Relaxed structures: In3AsSb2

The amount of S in strained In3AsSb2 was varied, by putting it in place of one Sb atom (site 1 of 2) in cells of 30 and 12 atoms. In each cell the atoms and the lattice normal to the strained plane relaxed.

S substituting for Sb (site 1 of 2) in In3AsSb2 (Imm2), under -0.75% of biaxial strain in the (100) plane ({110} on the underlying cubic axes), 10% S, relaxed in PBEsol (VASP):
30
Lattice="-8.9716 0 -4.5184 -4.4848 0 9.0348 6.7282 9.4626 -2.2582" pbc="T T T"
In 0 9.445 -4.518
Sb -8.972 1.633 -2.333
In -2.18 6.155 -2.259
Sb -4.45 7.803 -2.34
S 4.485 7.797 -2.258
Sb -4.485 1.633 -2.186
In 2.337 6.204 -2.249
Sb 0.067 7.847 -2.218
In 4.497 9.392 -0.133
In -9.007 3.248 -0.034
In -4.521 3.346 0.031
In 0.035 3.346 -0.031
As -2.243 4.744 0
As -6.8 4.758 -0.003
As 2.314 4.758 0.003
In -11.217 0.005 2.182
Sb -4.46 1.636 2.241
In -6.823 6.204 2.249
Sb -4.553 7.847 2.218
In -6.725 0.005 2.334
Sb -8.971 1.65 2.258
In -2.305 6.155 2.258
In 2.243 6.177 2.259
Sb -0.036 7.803 2.339
In -4.485 3.29 4.517
As -6.739 4.755 4.498
As -2.232 4.755 4.536
In -8.935 3.248 4.55
In -0.011 9.392 4.651
Sb -4.51 1.636 6.794

S substituting for Sb (site 1 of 2) in In3AsSb2 (Imm2), under -0.75% of biaxial strain in the (100) plane ({110} on the underlying cubic axes), 25% S, relaxed in PBEsol (VASP):
12
Lattice="-4.4968 0 -4.479 -4.4744 0 4.4573 2.2484 9.4626 2.2395" pbc="T T T"
Sb -4.491 1.636 -2.245
In -2.321 6.229 -2.209
In -4.536 3.307 0.022
As -2.243 4.733 -0.005
In -0.02 9.393 0.119
Sb -4.48 1.575 2.223
In -2.164 6.229 2.198
Sb -4.48 7.842 2.223
S 0.006 7.774 2.234
In 0.032 9.393 4.349
In -4.424 3.307 4.424
As -2.232 4.821 4.463
